Relaxed structures from a DFT study of interstitial As in Al2O3 (R-3c)

They can include metastable forms and reference structures, such as a clean host or a free molecule. Learned potentials proposed many of the starting structures, and made any amorphous part.

A periodic cell (Al32AsO48, charge +2, atomic moments summing to 0.7 μB), relaxed in r2SCAN:
81
Lattice="-4.7595 -8.2436 0 -9.5189 0 0 -4.7595 -2.7479 -8.6638" pbc="T T T"
Al -14.275 -8.23 -8.459
Al -11.898 -4.113 -8.459
Al -7.134 -4.113 -8.459
O -13.361 -9.612 -7.603
O -8.553 -9.65 -7.557
O -11.222 -8.36 -7.556
O -13.557 -6.737 -7.621
O -8.773 -6.689 -7.556
O -6.202 -5.481 -7.621
O -13.55 -4.236 -7.622
O -8.788 -4.212 -7.604
O -11.159 -2.628 -7.604
O -15.87 -8.332 -7.512
O -11.012 -5.442 -7.512
O -6.426 -2.678 -7.514
Al -9.514 -8.233 -7.107
Al -11.954 -6.849 -6.784
Al -7.098 -6.813 -6.784
Al -4.736 -2.794 -6.785
Al -9.516 -2.737 -6.774
Al -14.275 -5.486 -6.403
Al -16.605 -9.637 -6.275
Al -11.947 -9.633 -6.274
Al -9.514 -5.426 -6.275
O -10.2 -9.63 -5.527
O -12.622 -8.126 -5.456
O -7.973 -8.13 -5.531
O -10.383 -6.943 -5.528
O -7.872 -5.599 -5.455
O -12.816 -2.73 -5.458
O -14.995 -9.738 -5.439
O -15.164 -6.794 -5.374
O -12.699 -5.599 -5.372
O -5.447 -4.069 -5.368
O -10.235 -3.984 -5.438
O -8.078 -2.735 -5.439
Al -14.269 -8.287 -4.622
Al -11.853 -4.076 -4.621
Al -7.19 -4.091 -4.62
Al -9.519 -8.23 -4.446
Al -11.86 -6.905 -4.126
Al -7.196 -6.867 -4.126
Al -9.516 -2.737 -4.108
Al -4.734 -2.68 -4.127
Al -4.757 -5.482 -3.615
O -13.517 -7.069 -3.362
O -6.51 -5.352 -3.362
O -3.765 -4.032 -3.363
O -6.252 -8.256 -3.35
O -10.965 -8.236 -3.267
O -8.795 -6.977 -3.267
O -11.132 -5.392 -3.347
O -8.609 -4.103 -3.279
O -11.153 -2.838 -3.281
O -6.408 -2.806 -3.349
O -8.786 -1.267 -3.28
O -4.032 -1.238 -3.268
Al -9.518 -5.493 -2.424
Al -7.13 -1.362 -2.425
Al -2.385 -1.359 -2.425
Al -14.275 -8.315 -1.985
Al -11.825 -4.066 -1.986
Al -7.211 -4.073 -1.983
Al -9.516 -8.234 -1.873
As -4.758 -5.486 -1.262
O -7.888 -8.379 -1.082
O -12.632 -8.32 -1.113
O -10.207 -6.751 -1.084
O -8.035 -5.493 -1.112
O -10.192 -4.22 -1.136
O -7.896 -2.581 -1.136
O -3.127 -2.645 -1.113
O -10.464 -1.411 -1.137
O -5.697 -1.329 -1.083
O -5.635 -7.09 -1.043
O -12.448 -5.436 -1.037
O -5.711 -3.929 -1.037
Al -9.518 -2.737 -0.33
Al -11.844 -6.888 -0.226
Al -7.189 -6.89 -0.224
Al -4.758 -2.677 -0.224

A periodic cell (Al32AsO48, charge +1), relaxed in r2SCAN:
81
Lattice="-4.7595 -8.2436 0 -9.5189 0 0 -4.7595 -2.7479 -8.6638" pbc="T T T"
Al -14.3 -8.261 -8.427
Al -9.519 -8.276 -8.426
Al -11.899 -4.129 -8.427
O -8.591 -9.639 -7.583
O -15.945 -8.382 -7.583
O -11.175 -8.355 -7.575
O -13.542 -6.784 -7.575
O -10.998 -5.522 -7.578
O -11.18 -2.643 -7.583
O -13.389 -9.594 -7.501
O -8.822 -6.824 -7.496
O -6.159 -5.591 -7.486
O -8.896 -4.271 -7.488
O -13.507 -4.249 -7.501
Al -7.147 -4.139 -7.481
O -6.381 -2.56 -7.486
Al -11.904 -6.888 -6.744
Al -7.143 -6.945 -6.72
Al -9.577 -2.741 -6.722
Al -4.716 -2.735 -6.72
Al -16.665 -9.636 -6.331
Al -11.901 -9.593 -6.232
Al -14.249 -5.539 -6.23
Al -9.565 -5.536 -6.231
O -7.852 -5.59 -5.451
O -5.54 -4.029 -5.452
O -8.043 -2.808 -5.454
O -15.055 -9.75 -5.379
O -10.259 -9.742 -5.411
O -7.853 -8.192 -5.374
O -12.622 -8.132 -5.415
O -15.197 -6.889 -5.412
O -10.471 -6.89 -5.413
O -12.623 -5.646 -5.414
O -10.259 -4.04 -5.415
O -12.804 -2.73 -5.374
Al -14.248 -8.239 -4.597
Al -9.564 -8.244 -4.594
Al -11.901 -4.185 -4.596
Al -7.145 -4.143 -4.494
Al -11.905 -6.887 -4.084
Al -7.142 -6.832 -4.106
Al -9.477 -2.797 -4.107
Al -4.817 -2.794 -4.104
O -10.999 -8.253 -3.251
O -6.158 -8.188 -3.34
O -13.542 -6.989 -3.252
O -8.821 -6.952 -3.328
O -11.176 -5.417 -3.251
O -3.868 -4.183 -3.325
O -11.139 -2.973 -3.34
Al -2.389 -1.396 -3.343
O -8.743 -1.282 -3.33
O -4.137 -1.262 -3.338
O -6.424 -5.395 -3.243
O -8.591 -4.135 -3.245
O -6.421 -2.888 -3.244
Al -9.519 -5.5 -2.401
Al -4.777 -5.515 -2.398
Al -7.136 -1.403 -2.4
Al -14.195 -8.226 -1.959
Al -9.603 -8.206 -1.953
Al -11.919 -4.237 -1.954
Al -7.144 -4.141 -1.889
O -12.564 -8.37 -1.102
O -8.092 -7.982 -1.088
O -5.512 -6.812 -1.081
O -10.295 -6.718 -1.103
O -12.856 -5.586 -1.102
O -8.098 -5.446 -1.059
O -5.537 -4.314 -1.059
O -10.27 -4.224 -1.08
O -3.327 -3.046 -1.068
O -7.803 -2.664 -1.061
O -10.007 -1.399 -1.09
O -5.651 -1.395 -1.079
As -2.389 -1.392 -1.079
Al -11.904 -6.892 -0.274
Al -7.158 -6.79 -0.207
Al -9.436 -2.804 -0.206
Al -4.839 -2.827 -0.209

A periodic cell (Al32AsO48, charge -1), relaxed in r2SCAN:
81
Lattice="-4.7595 -8.2436 0 -9.5189 0 0 -4.7595 -2.7479 -8.6638" pbc="T T T"
Al -14.211 -8.245 -8.432
Al -11.889 -4.105 -8.442
Al -9.447 -8.212 -8.317
Al -7.13 -4.107 -8.35
O -8.519 -9.665 -7.598
O -13.321 -9.603 -7.608
O -15.87 -8.343 -7.607
O -11.116 -8.298 -7.563
O -13.499 -6.731 -7.616
O -8.775 -6.685 -7.582
O -10.966 -5.458 -7.576
O -6.198 -5.474 -7.591
O -13.524 -4.206 -7.587
O -11.134 -2.64 -7.609
O -6.378 -2.611 -7.621
O -8.775 -4.231 -7.54
Al -11.858 -6.837 -6.759
Al -9.489 -2.727 -6.764
Al -4.735 -2.712 -6.753
Al -7.099 -6.873 -6.724
Al -11.861 -9.579 -6.374
Al -16.657 -9.609 -6.329
Al -14.233 -5.431 -6.299
Al -9.493 -5.463 -6.241
O -8.062 -8.133 -5.727
O -14.969 -9.743 -5.499
O -12.544 -8.094 -5.465
O -15.122 -6.765 -5.521
O -5.463 -3.951 -5.459
O -8.036 -2.698 -5.464
O -10.242 -9.718 -5.45
O -10.426 -6.814 -5.414
O -12.602 -5.575 -5.425
O -7.837 -5.54 -5.389
O -10.227 -3.992 -5.399
O -12.782 -2.722 -5.39
Al -14.125 -8.12 -4.705
Al -9.5 -8.228 -4.625
Al -11.878 -4.114 -4.558
Al -7.108 -3.985 -4.603
Al -11.847 -6.841 -4.098
Al -4.767 -2.753 -4.105
Al -9.501 -2.714 -4.079
Al -7.207 -6.529 -3.959
As -6.495 -8.582 -3.7
O -10.978 -8.21 -3.259
O -13.515 -6.94 -3.261
O -8.864 -6.936 -3.287
O -6.326 -5.132 -3.306
O -8.581 -4.102 -3.26
O -6.419 -2.78 -3.276
O -8.691 -1.276 -3.268
O -11.152 -5.409 -3.237
O -3.82 -4.118 -3.246
O -11.142 -2.998 -3.191
O -4.193 -1.334 -3.167
O -6.485 -7.284 -2.387
Al -9.51 -5.471 -2.4
Al -7.118 -1.336 -2.416
Al -4.735 -5.476 -2.349
Al -2.572 -1.64 -2.227
Al -9.552 -8.25 -1.937
Al -14.285 -8.197 -1.925
Al -11.849 -4.207 -1.918
Al -7.108 -4.052 -1.939
O -12.602 -8.35 -1.104
O -10.218 -6.754 -1.09
O -12.741 -5.475 -1.059
O -8.01 -5.487 -1.13
O -10.198 -4.244 -1.079
O -5.476 -4.194 -1.083
O -7.866 -2.62 -1.081
O -10.457 -1.371 -1.055
O -5.697 -1.375 -1.063
O -7.991 -8.501 -0.987
O -3.112 -2.767 -1.005
O -5.22 -6.672 -0.854
Al -7.024 -6.942 -0.514
Al -11.868 -6.87 -0.258
Al -9.51 -2.738 -0.251
Al -4.777 -2.746 -0.209

A periodic cell (Al32AsO48, charge +3), relaxed in r2SCAN:
81
Lattice="-4.7595 -8.2436 0 -9.5189 0 0 -4.7595 -2.7479 -8.6638" pbc="T T T"
Al -14.269 -8.263 -8.424
Al -9.533 -8.248 -8.424
Al -11.914 -4.154 -8.424
O -8.599 -9.633 -7.619
O -15.935 -8.379 -7.618
O -11.179 -8.374 -7.569
O -13.554 -6.773 -7.57
O -10.98 -5.517 -7.569
O -11.181 -2.652 -7.619
O -13.401 -9.619 -7.494
O -8.792 -6.818 -7.493
O -6.199 -5.52 -7.511
O -8.813 -4.27 -7.51
O -13.52 -4.227 -7.492
O -6.423 -2.63 -7.51
Al -7.144 -4.14 -6.901
Al -7.105 -6.937 -6.765
Al -9.588 -2.778 -6.765
Al -4.743 -2.707 -6.765
Al -11.904 -6.889 -6.746
Al -16.665 -9.637 -6.479
Al -11.906 -9.58 -6.241
Al -14.234 -5.543 -6.241
Al -9.574 -5.545 -6.241
O -7.825 -5.531 -5.471
O -5.605 -4.036 -5.473
O -8.008 -2.859 -5.471
O -10.262 -9.759 -5.432
O -12.628 -8.14 -5.405
O -15.21 -6.877 -5.433
O -10.461 -6.891 -5.405
O -12.626 -5.639 -5.405
O -10.242 -4.033 -5.433
O -15.13 -9.738 -5.341
O -7.826 -8.262 -5.341
O -12.757 -2.672 -5.341
Al -9.592 -8.251 -4.585
Al -14.24 -8.21 -4.586
Al -11.882 -4.206 -4.586
Al -7.145 -4.141 -4.348
Al -11.905 -6.888 -4.074
Al -7.114 -6.816 -4.085
Al -9.479 -2.83 -4.086
Al -4.843 -2.775 -4.085
Al -2.385 -1.393 -3.963
O -6.16 -8.183 -3.366
O -11.14 -2.973 -3.366
O -4.137 -1.265 -3.365
O -8.778 -6.983 -3.288
O -3.866 -4.133 -3.288
O -8.792 -1.304 -3.288
O -11.002 -8.258 -3.245
O -13.541 -6.984 -3.244
O -11.17 -5.422 -3.245
O -6.411 -5.388 -3.21
O -8.594 -4.152 -3.21
O -6.431 -2.88 -3.209
Al -9.515 -5.524 -2.39
Al -4.762 -5.501 -2.39
Al -7.158 -1.397 -2.39
Al -14.235 -8.219 -1.957
Al -9.587 -8.242 -1.957
Al -11.892 -4.206 -1.957
Al -7.146 -4.141 -1.79
As -2.386 -1.394 -1.627
O -12.616 -8.384 -1.105
O -10.255 -6.759 -1.105
O -5.517 -6.794 -1.083
O -12.844 -5.526 -1.105
O -10.256 -4.227 -1.082
O -5.664 -1.406 -1.081
O -8.072 -5.528 -1.042
O -5.482 -4.251 -1.042
O -7.884 -2.646 -1.043
O -8.037 -8.28 -0.941
O -3.117 -2.846 -0.942
O -10.282 -1.301 -0.94
Al -11.905 -6.889 -0.352
Al -7.138 -6.888 -0.176
Al -9.528 -2.775 -0.176
Al -4.77 -2.762 -0.175

A periodic cell (Al32AsO48, charge +2, atomic moments summing to 0.7 μB), relaxed in r2SCAN:
81
Lattice="-4.7595 -8.2436 0 -9.5189 0 0 -4.7595 -2.7479 -8.6638" pbc="T T T"
Al -14.289 -8.265 -8.428
Al -9.521 -8.266 -8.427
Al -11.904 -4.136 -8.428
O -8.591 -9.637 -7.589
O -15.941 -8.384 -7.59
O -11.178 -8.364 -7.575
O -13.546 -6.78 -7.575
O -10.991 -5.521 -7.574
O -11.182 -2.644 -7.59
O -13.402 -9.595 -7.483
O -8.813 -6.832 -7.483
O -6.174 -5.566 -7.528
O -8.864 -4.27 -7.529
O -13.498 -4.238 -7.482
O -6.397 -2.586 -7.528
Al -7.145 -4.14 -7.207
Al -11.905 -6.889 -6.745
Al -7.125 -6.944 -6.744
Al -9.582 -2.757 -6.744
Al -4.729 -2.723 -6.744
Al -16.664 -9.636 -6.386
Al -11.906 -9.58 -6.241
Al -14.235 -5.542 -6.241
Al -9.573 -5.544 -6.241
O -7.834 -5.557 -5.489
O -5.578 -4.032 -5.49
O -8.025 -2.838 -5.49
O -10.261 -9.75 -5.425
O -12.624 -8.134 -5.408
O -15.204 -6.882 -5.425
O -10.467 -6.889 -5.408
O -12.623 -5.645 -5.408
O -10.25 -4.035 -5.425
O -15.101 -9.747 -5.331
O -7.833 -8.232 -5.329
O -12.779 -2.692 -5.331
Al -14.241 -8.223 -4.587
Al -9.582 -8.245 -4.587
Al -11.893 -4.199 -4.588
Al -7.146 -4.141 -4.446
Al -11.904 -6.889 -4.077
Al -7.125 -6.827 -4.09
Al -9.481 -2.816 -4.09
Al -4.829 -2.78 -4.09
Al -2.386 -1.393 -3.653
O -6.157 -8.184 -3.332
O -8.798 -6.962 -3.313
O -3.875 -4.161 -3.313
O -11.142 -2.975 -3.332
O -8.764 -1.297 -3.313
O -4.139 -1.263 -3.332
O -11 -8.256 -3.248
O -13.541 -6.988 -3.249
O -11.173 -5.42 -3.249
O -6.417 -5.386 -3.241
O -8.589 -4.149 -3.241
O -6.43 -2.887 -3.241
Al -9.517 -5.513 -2.395
Al -4.772 -5.51 -2.396
Al -7.147 -1.402 -2.396
Al -14.215 -8.219 -1.956
Al -9.596 -8.224 -1.955
Al -11.902 -4.222 -1.956
Al -7.145 -4.141 -1.857
As -2.385 -1.394 -1.273
O -12.58 -8.372 -1.106
O -5.514 -6.795 -1.085
O -10.283 -6.733 -1.105
O -12.851 -5.562 -1.106
O -8.085 -5.479 -1.056
O -5.517 -4.288 -1.055
O -10.259 -4.228 -1.085
O -7.835 -2.659 -1.055
O -5.664 -1.402 -1.085
O -8.095 -8.085 -1.005
O -3.256 -2.994 -1.005
O -10.084 -1.345 -1.004
Al -11.905 -6.889 -0.304
Al -7.146 -6.822 -0.199
Al -9.467 -2.8 -0.199
Al -4.824 -2.801 -0.198

A periodic cell (Al32AsO48, charge +4, atomic moments summing to 0.9 μB), relaxed in r2SCAN:
81
Lattice="-4.7595 -8.2436 0 -9.5189 0 0 -4.7595 -2.7479 -8.6638" pbc="T T T"
Al -14.294 -8.26 -8.486
Al -11.882 -4.142 -8.487
Al -7.136 -4.111 -8.486
Al -9.517 -8.252 -8.283
O -13.415 -6.852 -7.66
O -6.357 -5.577 -7.659
O -13.539 -4.08 -7.658
O -13.354 -9.61 -7.612
O -15.905 -8.344 -7.57
O -11.002 -5.494 -7.57
O -8.775 -4.251 -7.613
O -11.184 -2.651 -7.613
O -6.404 -2.672 -7.57
O -8.576 -9.615 -7.542
O -11.168 -8.385 -7.542
O -8.808 -6.755 -7.542
As -14.276 -5.504 -7.044
Al -9.518 -2.757 -6.868
Al -11.819 -6.906 -6.704
Al -7.201 -6.933 -6.703
Al -4.773 -2.674 -6.703
Al -16.653 -9.643 -6.265
Al -11.914 -9.62 -6.265
Al -9.504 -5.493 -6.265
O -15.009 -9.749 -5.448
O -10.255 -9.741 -5.404
O -12.638 -8.148 -5.363
O -7.861 -8.148 -5.404
O -15.189 -6.886 -5.354
O -10.437 -6.87 -5.405
O -12.625 -5.604 -5.355
O -7.866 -5.603 -5.364
O -10.237 -4.017 -5.449
O -5.498 -4.025 -5.355
O -12.807 -2.763 -5.363
O -8.067 -2.749 -5.449
Al -14.301 -8.325 -4.587
Al -9.518 -8.252 -4.577
Al -11.823 -4.115 -4.587
Al -7.189 -4.074 -4.587
Al -14.277 -5.505 -4.531
Al -9.517 -2.757 -4.306
Al -11.833 -6.909 -4.069
Al -7.197 -6.919 -4.069
Al -4.763 -2.685 -4.069
O -10.961 -8.259 -3.252
O -6.197 -8.244 -3.255
O -8.802 -6.997 -3.252
O -13.586 -6.867 -3.305
O -11.185 -5.38 -3.256
O -6.285 -5.418 -3.305
O -3.922 -4.224 -3.304
O -6.411 -2.889 -3.256
O -4.031 -1.254 -3.252
O -8.655 -4.045 -3.186
O -11.063 -2.858 -3.185
O -8.833 -1.363 -3.186
Al -9.531 -5.561 -2.424
Al -7.083 -1.367 -2.425
Al -2.421 -1.343 -2.424
Al -4.758 -5.505 -2.121
Al -9.518 -8.252 -1.908
Al -14.309 -8.206 -1.89
Al -11.921 -4.181 -1.891
Al -7.082 -4.126 -1.891
Al -9.519 -2.758 -1.758
O -7.861 -8.361 -1.092
O -12.635 -8.338 -1.143
O -10.253 -6.765 -1.093
O -8.032 -5.511 -1.144
O -10.245 -4.267 -1.146
O -3.127 -2.667 -1.144
O -7.848 -2.633 -1.147
O -10.46 -1.373 -1.146
O -5.68 -1.389 -1.093
O -5.486 -6.769 -1.026
O -12.819 -5.502 -1.026
O -5.489 -4.244 -1.026
Al -11.892 -6.896 -0.23
Al -7.157 -6.874 -0.23
Al -4.746 -2.743 -0.23

A periodic cell (Al76AsO114, charge -3), relaxed in r2SCAN:
191
Lattice="7.1392 9.6176 4.3319 11.8987 -1.3739 -4.3319 -4.7595 10.9915 -4.3319" pbc="T T T"
O 7.649 8.29 -7.815
O 8.068 11.079 -7.665
O 5.434 9.766 -7.596
Al 7.091 9.67 -6.771
O 9.1 7.16 -6.458
Al 4.73 10.996 -6.257
Al 9.662 11.214 -6.349
Al 7.281 6.906 -6.038
O 1.695 8.342 -5.457
O 11.373 8.274 -5.458
O 11.317 10.939 -5.473
O 8.78 4.249 -5.387
O 6.201 5.45 -5.402
O 10.938 5.556 -5.445
O 4.013 6.732 -5.404
O 6.286 8.319 -5.427
O 3.823 9.615 -5.412
O 1.662 10.88 -5.427
O 6.31 10.956 -5.411
O 4.006 12.472 -5.405
O 8.789 12.614 -5.448
O 6.214 13.738 -5.406
O 10.989 13.769 -5.413
O 8.788 15.065 -5.434
As 8.781 9.64 -5.198
Al 9.738 7.709 -4.865
Al 0.052 8.279 -4.72
Al 11.881 4.172 -4.58
Al 4.737 8.216 -4.574
Al 2.378 12.345 -4.553
Al 7.144 12.344 -4.569
Al 11.924 12.389 -4.561
Al 9.519 16.516 -4.58
Al 7.116 4.075 -4.524
O 8.26 6.698 -4.493
Al 11.892 1.413 -4.111
Al 4.775 5.472 -4.095
Al 2.428 9.62 -4.102
Al 11.867 9.628 -4.075
Al 4.76 13.738 -4.071
Al 9.517 13.761 -4.097
Al 11.907 17.862 -4.099
Al 9.396 5.388 -3.949
Al -2.447 9.479 -3.757
Al 7.066 9.601 -3.847
O -1.175 8.118 -3.463
O 8.044 -0.005 -3.252
O 10.232 1.286 -3.27
O 12.616 2.906 -3.264
O 12.615 5.405 -3.265
O 0.855 6.92 -3.265
O 3.325 8.225 -3.256
O 0.822 9.512 -3.289
O -1.57 11.09 -3.339
O 0.94 12.366 -3.262
O 10.436 12.375 -3.262
O -1.627 13.715 -3.282
O 7.866 13.669 -3.262
O 10.251 15.229 -3.254
O 14.979 15.174 -3.27
O 8.069 16.502 -3.263
O 12.769 16.465 -3.293
O 10.254 17.751 -3.263
O 7.855 2.768 -3.228
O 5.645 4.073 -3.243
O 10.431 4.103 -3.223
O 3.136 5.36 -3.243
O 5.505 6.949 -3.228
O 10.294 6.947 -3.24
O 12.84 8.248 -3.249
O 5.408 9.516 -3.196
O 3.119 11.114 -3.246
O 12.648 11.124 -3.249
O 5.649 12.394 -3.211
O 3.103 13.633 -3.232
O 12.625 13.624 -3.25
O 5.487 15.227 -3.244
O 7.791 11.205 -3.117
O 7.837 5.117 -3.04
O 10.419 9.562 -3.005
O 7.876 8.412 -2.805
Al -2.321 6.873 -2.555
Al 7.231 6.791 -2.54
Al 4.731 2.732 -2.41
Al 9.499 2.718 -2.378
Al 14.26 2.836 -2.413
Al 2.448 6.843 -2.408
Al 11.907 6.887 -2.387
Al 0.045 10.969 -2.422
Al 4.741 11.016 -2.369
Al 9.512 11.004 -2.396
Al 14.277 11 -2.404
Al 2.383 15.131 -2.398
Al 7.143 15.124 -2.429
Al 11.933 15.13 -2.407
Al 9.52 19.228 -2.421
Al 0.125 8.194 -2.057
Al 9.492 8.303 -1.953
Al 4.764 0.008 -1.942
Al 2.378 4.123 -1.924
Al 11.883 4.123 -1.915
Al 4.79 8.238 -1.888
Al 14.275 8.255 -1.932
Al 2.377 12.385 -1.915
Al 7.131 12.391 -1.888
Al 11.896 12.368 -1.922
Al 16.643 12.38 -1.913
Al 0.012 16.506 -1.921
Al 4.765 16.507 -1.913
Al 9.541 16.464 -1.95
Al 7.108 4.06 -1.822
O 6.277 19.24 -1.17
O 4.023 1.501 -1.094
O 6.2 2.715 -1.056
O 1.452 2.772 -1.107
O -0.739 4.05 -1.086
O 4.034 4.018 -1.08
O 1.651 5.608 -1.076
O 11.166 5.596 -1.071
O 15.902 5.615 -1.103
O 8.611 6.829 -1.083
O 3.846 6.854 -1.085
O 13.355 6.881 -1.094
O 1.703 8.114 -1.101
O 15.904 8.147 -1.084
O 4.016 9.738 -1.065
O 13.534 9.734 -1.087
O 1.507 11.006 -1.082
O 15.729 10.992 -1.09
O 13.551 12.244 -1.08
O 4.023 12.269 -1.065
O 8.793 12.291 -1.061
O 11.166 13.846 -1.089
O 1.677 13.876 -1.073
O 6.415 13.86 -1.073
O 3.859 15.114 -1.084
O 8.618 15.103 -1.1
O 1.653 16.379 -1.092
O 6.462 16.352 -1.142
O 8.789 3.966 -1.02
O 6.398 5.582 -1.046
O 11.163 8.104 -1.049
O 8.817 9.787 -0.998
O 6.195 11.003 -1.049
O 10.997 11.059 -1.016
O 4.052 17.96 -1.013
O 6.313 8.136 -0.928
Al 2.345 1.321 -0.287
Al 11.867 9.62 -0.25
Al 4.767 5.498 -0.228
Al 9.511 5.494 -0.217
Al 2.372 9.626 -0.243
Al 7.143 9.61 -0.224
Al 16.653 9.624 -0.242
Al 4.768 13.744 -0.236
Al 9.533 13.74 -0.238
Al 2.339 17.879 -0.201
Al 4.767 2.749 0.228
Al 2.378 6.884 0.228
Al 7.132 6.883 0.213
Al 11.878 6.884 0.247
Al 14.261 10.963 0.24
Al 2.377 15.117 0.238
Al 7.18 15.126 0.215
Al 4.76 10.992 0.26
Al 9.512 10.997 0.257
O 5.488 4.223 1.09
O 3.299 5.52 1.072
O 8.058 5.504 1.1
O 5.476 6.737 1.102
O 10.239 6.757 1.105
O 7.873 8.346 1.102
O 3.111 8.36 1.074
O 12.651 8.357 1.058
O 5.666 9.646 1.115
O 10.452 9.628 1.085
O 3.11 10.893 1.095
O 7.848 10.903 1.083
O 12.627 10.875 1.095
O 5.483 12.493 1.09
O 10.23 12.481 1.102
O 3.31 13.75 1.092
O 8.062 13.751 1.079
O 5.516 14.99 1.062
Al 4.757 8.246 1.918
Al 7.139 12.374 1.919
Al 9.523 8.264 2.016
Al 7.128 9.616 2.411
O 6.158 8.238 3.195
O 8.779 9.539 3.176
O 6.391 11.129 3.236

A periodic cell (Al76AsO114, charge -1), relaxed in r2SCAN:
191
Lattice="7.1392 9.6176 4.3319 11.8987 -1.3739 -4.3319 -4.7595 10.9915 -4.3319" pbc="T T T"
O 7.619 8.193 -7.717
O 8.049 11.079 -7.726
O 5.396 9.748 -7.609
Al 7.021 9.749 -6.855
Al 9.813 11.322 -6.415
O 9.371 8.353 -6.316
Al 4.683 11.003 -6.257
Al 7.115 6.885 -6.241
O 6.293 10.934 -5.452
O 11.353 10.967 -5.462
O 8.803 12.589 -5.462
O 8.792 4.127 -5.379
O 6.188 5.475 -5.406
O 10.983 5.496 -5.403
O 3.99 6.733 -5.404
O 6.32 8.297 -5.368
O 1.63 8.351 -5.411
O 3.801 9.607 -5.41
As 8.777 9.762 -5.359
O 1.637 10.887 -5.402
O 4.003 12.487 -5.41
O 6.211 13.733 -5.411
O 10.992 13.769 -5.407
O 8.778 15.051 -5.424
O 8.692 6.493 -5.254
O 11.44 8.303 -5.286
Al 7.117 4.102 -4.565
Al 11.914 4.139 -4.572
Al 9.767 7.877 -4.631
Al 4.693 8.208 -4.568
Al -0.032 8.255 -4.581
Al 7.125 12.331 -4.603
Al 2.376 12.368 -4.557
Al 9.508 16.497 -4.559
Al 11.956 12.409 -4.547
Al 11.872 1.421 -4.134
Al 4.756 5.481 -4.09
Al 2.369 9.622 -4.091
Al 4.766 13.737 -4.081
Al 9.516 13.737 -4.097
Al 11.873 17.843 -4.099
Al 9.465 5.363 -4.028
Al 7.041 9.43 -3.958
Al 11.939 9.623 -4.039
Al -2.42 9.69 -3.821
O -1.49 11.324 -3.378
O 10.218 1.274 -3.278
O 12.617 2.9 -3.267
O 5.669 4.104 -3.257
O 3.106 5.38 -3.258
O -1.41 8.163 -3.267
O 3.285 8.238 -3.25
O 3.116 11.107 -3.251
O 7.848 11.065 -3.266
O 10.444 12.347 -3.263
O 0.966 12.405 -3.261
O 7.863 13.612 -3.26
O -1.616 13.834 -3.334
O 12.76 16.457 -3.253
O 8.022 0.003 -3.236
O 7.854 2.831 -3.23
O 10.441 4.087 -3.222
O 7.841 5.312 -3.18
O 12.63 5.398 -3.247
O 10.267 6.881 -3.206
O 0.761 6.97 -3.246
O 5.464 6.954 -3.214
O 12.867 8.243 -3.197
O 0.738 9.511 -3.241
O 5.428 9.485 -3.208
O 12.652 11.119 -3.228
O 5.677 12.358 -3.243
O 3.13 13.641 -3.23
O 12.638 13.63 -3.238
O 5.488 15.218 -3.236
O 10.226 15.216 -3.247
O 15.011 15.251 -3.215
O 8.049 16.482 -3.238
O 10.227 17.745 -3.241
O 8.016 8.148 -3.099
O 10.378 9.469 -3.087
Al 4.746 2.749 -2.431
Al 9.505 2.723 -2.389
Al 14.253 2.886 -2.419
Al -2.38 6.834 -2.366
Al 2.4 6.858 -2.407
Al 11.922 6.866 -2.362
Al 0.076 11.018 -2.393
Al 4.749 10.998 -2.391
Al 9.531 10.955 -2.406
Al 14.287 10.994 -2.394
Al 2.39 15.123 -2.387
Al 7.133 15.098 -2.405
Al 11.877 15.104 -2.401
Al 9.49 19.227 -2.398
Al 7.112 6.806 -2.341
Al 4.743 0.009 -1.911
Al 2.392 4.141 -1.948
Al 7.141 4.097 -1.906
Al 11.873 4.125 -1.913
Al 0.066 8.218 -1.946
Al 4.755 8.238 -1.901
Al 9.499 8.229 -1.911
Al 14.274 8.249 -1.912
Al 16.662 12.331 -1.927
Al 2.407 12.399 -1.915
Al 7.138 12.356 -1.94
Al 11.893 12.351 -1.912
Al 0.016 16.507 -1.917
Al 4.76 16.508 -1.89
Al 9.495 16.48 -1.923
O 4.031 1.545 -1.132
O 6.224 2.75 -1.079
O 1.459 2.786 -1.144
O -0.722 4.026 -1.093
O 4.052 4.05 -1.115
O 8.793 4 -1.061
O 1.661 5.613 -1.084
O 6.413 5.587 -1.053
O 11.167 5.592 -1.054
O 15.908 5.61 -1.081
O 3.846 6.868 -1.08
O 13.355 6.872 -1.062
O 1.697 8.121 -1.083
O 15.905 8.135 -1.082
O 4.033 9.732 -1.071
O 8.783 9.725 -1.062
O 13.536 9.728 -1.069
O 1.538 11.023 -1.073
O 6.22 10.983 -1.088
O 15.721 10.975 -1.088
O 8.784 12.243 -1.101
O 13.541 12.245 -1.073
O 4.05 12.264 -1.078
O 6.411 13.843 -1.086
O 11.154 13.836 -1.092
O 1.695 13.888 -1.067
O 3.855 15.13 -1.055
O 8.59 15.102 -1.091
O 1.657 16.389 -1.07
O 6.42 16.362 -1.079
O 4.022 17.972 -1.051
O 6.219 19.255 -1.059
O 8.601 6.843 -1.024
O 6.386 8.116 -1.034
O 11.16 8.095 -1.04
O 10.976 11.001 -1.049
Al 2.358 1.4 -0.328
Al 16.638 9.618 -0.252
Al 9.505 13.726 -0.256
Al 2.359 17.893 -0.257
Al 4.766 5.511 -0.232
Al 9.518 5.485 -0.202
Al 2.391 9.627 -0.228
Al 7.136 9.609 -0.226
Al 11.881 9.604 -0.228
Al 4.77 13.746 -0.234
Al 4.797 2.787 0.197
Al 2.385 6.899 0.233
Al 4.763 10.994 0.243
Al 9.516 10.98 0.242
Al 14.257 10.983 0.247
Al 7.141 15.123 0.239
Al 7.156 6.875 0.281
Al 11.877 6.868 0.272
Al 2.405 15.142 0.261
O 5.502 4.25 1.09
O 8.064 5.492 1.114
O 3.313 5.553 1.081
O 5.494 6.761 1.096
O 10.245 6.753 1.129
O 3.121 8.363 1.083
O 7.868 8.36 1.112
O 12.615 8.353 1.097
O 5.677 9.628 1.08
O 10.43 9.615 1.104
O 3.123 10.891 1.095
O 7.864 10.884 1.076
O 12.619 10.876 1.086
O 5.493 12.478 1.079
O 10.237 12.486 1.064
O 3.308 13.742 1.089
O 8.057 13.749 1.061
O 5.494 14.99 1.094
Al 4.755 8.254 1.922
Al 7.151 12.372 1.903
Al 9.515 8.243 2.023
Al 7.129 9.622 2.411
O 6.164 8.248 3.21
O 6.381 11.119 3.217
O 8.775 9.519 3.254
